Computed properties of NbSn3S5Se3 (Cm)

NbSn3S5Se3 was modelled from WSn3S5Se3 (Cm; itself made from SnS2 by substitution) by replacing W by Nb.

How was it computed?
Structure relaxed by r2SCAN in the program VASP. Relaxed separately: PBEsol (VASP) and the machine-learned potential SevenNet-0.

Computing times, on virtual CPUs of a shared Intel Xeon server
Method | k-points | One run
r2SCAN (VASP) | 5×5×6 | not given
PBEsol (VASP) | 5×5×6 | not given
SevenNet-0 | n/a | under 1 s on 1 CPU
PBEsol+DMFT (w2dynamics) | 6×6×6 | 20 min on 8 CPUs
One run is the wall time to compute the 12-atom cell from scratch, at fixed geometry with those k-points, plus any analysis of its bands, orbitals and charges, which differs between methods. DMFT's k-points and times are for primitive cells, which can have fewer atoms, and one run covers its bands and all the iterations of its loop.

The formation energy's elemental references include the S8 molecule. The density of states is a broadened average over interpolated bands, and can be 20% or more from the value at the Fermi level itself.

What does the calculation predict?
Method | Formation energy (eV/atom) | Volume per atom (Å³) | Bulk modulus (GPa) | Density of states within 0.4 eV of E_F (states/eV per atom)
r2SCAN | −0.567 | 24.78 | n/a | 0.31
PBEsol | −0.486 | 24.01 | n/a | 0.30
SevenNet-0 | −0.516 | 25.24 | 27 | n/a

It has no band gap in r2SCAN. Dynamical mean-field theory (PBEsol+DMFT in w2dynamics; U = 3 eV and J = 0.48 eV on Nb d; a static U of 3 eV on S p and 3 eV on Se p) describes the paramagnet at 600 K. Such results depend on U and J, and some true Mott insulators stay metals. The paramagnet is a Fermi liquid. It has a mass enhancement of 1.1 and no large unscreened d moment.

What is known of its stability?
At 0 K, SevenNet-0 finds no imaginary vibration at the zone centre.

Where are the atoms?
The crystal is monoclinic (Cm). Its primitive cell in POSCAR format:
NbSn3S5Se3
1.0
6.4559 -3.7965 0.0383
6.4559 3.7965 0.0383
-4.2672 0 6.0404
S Se Sn Nb
5 3 3 1
Direct
0.1508 0.6079 0.3883
0.6079 0.1508 0.3883
0.6026 0.1412 0.8558
0.1311 0.1311 0.8784
0.1412 0.6026 0.8558
0.6181 0.6181 0.8901
0.634 0.634 0.3796
0.1189 0.1189 0.3646
0.8758 0.3845 0.644
0.3787 0.3787 0.1196
0.3845 0.8758 0.644
0.3563 0.3563 0.5915